Relaxed structures: TiS

Films of TiS with (10-10) faces were cut to different thicknesses. Each has the bulk's composition, and bare surfaces. The in-plane lattice was held at the bulk's, and all atoms relaxed.

The (10-10) surface of TiS (P63/mmc), 5.6 Å film, relaxed in PBEsol (VASP):
8
Lattice="3.207 0 0 0 6.412 0 0 0 17.6289" pbc="T T F"
S 0 1.603 6.471
Ti 1.603 0.161 7.625
Ti 1.603 3.045 7.625
S 0 4.809 8.12
S 1.603 1.603 9.509
Ti 0 3.367 10.004
Ti 0 6.251 10.004
S 1.603 4.809 11.158

The (10-10) surface of TiS (P63/mmc), 8.3 Å film, relaxed in PBEsol (VASP):
12
Lattice="3.207 0 0 0 6.412 0 0 0 20.4062" pbc="T T F"
S 0 1.603 6.482
Ti 1.603 0.115 7.575
Ti 1.603 3.091 7.575
S 0 4.809 8.23
S 1.603 1.603 9.353
Ti 0 0 10.203
Ti 0 3.206 10.203
S 1.603 4.809 11.053
S 0 1.603 12.177
Ti 1.603 3.321 12.831
Ti 1.603 6.297 12.831
S 0 4.809 13.924

The (10-10) surface of TiS (P63/mmc), 11.1 Å film, relaxed in PBEsol (VASP):
16
Lattice="3.207 0 0 0 6.412 0 0 0 23.1835" pbc="T T F"
S 0 1.603 6.44
Ti 1.603 0.115 7.542
Ti 1.603 3.091 7.542
S 0 4.809 8.217
S 1.603 1.603 9.326
Ti 0 3.225 10.155
Ti 0 6.393 10.155
S 1.603 4.809 11.124
S 0 1.603 12.059
Ti 1.603 0.019 13.029
Ti 1.603 3.187 13.029
S 0 4.809 13.857
S 1.603 1.603 14.967
Ti 0 3.321 15.641
Ti 0 6.297 15.641
S 1.603 4.809 16.744
